Monoclinic Mg3BiAs from first principles

This crystal was derived from Mg3Bi2 (P-3m1) by replacing 50% of the Bi by As in an ordered pattern.

We optimised the atoms and lattice with plane-wave PBEsol in VASP, keeping the symmetry.

Computing times, on virtual CPUs of a shared Intel Xeon server
Method | k-points | One run
PBEsol (VASP) | 6×6×6 | 4.1 min on 1 CPU
One run is the wall time to compute the 10-atom cell from scratch, at fixed geometry with those k-points, plus any analysis of its bands, orbitals and charges, which differs between methods.

A machine-learned potential finds that this structure, once disturbed, distorts and gains at least 21 meV per atom. Spin-orbit coupling is left out of the properties listed below, though the crystal holds Bi.

The crystal is monoclinic, C2/m (No. 12), with a = 15.896 Å, b = 4.501 Å, c = 7.693 Å, β = 117.6°. Its sites are Mg 4i (0.3183, 0, 0.007), 4i (0.1824, 0, 0.537), 2a (0, 0, 0), 2d (0, 1/2, 1/2); As 4i (0.1194, 0, 0.795); Bi 4i (0.6084, 0, 0.276).

Band gap (eV): PBEsol gives 0.17
Formation energy (eV/atom): PBEsol gives −0.388
Volume per atom (Å³): PBEsol gives 24.39
Bulk modulus (GPa): PBEsol gives 45
Shear modulus (GPa): PBEsol gives 19
Debye temperature from elasticity (K): PBEsol gives 224

The PBEsol gap is so narrow that the bands may be crossed or inverted.

At 0 K, PBEsol finds it unstable, with imaginary vibration at the zone centre (down to 73i cm⁻¹).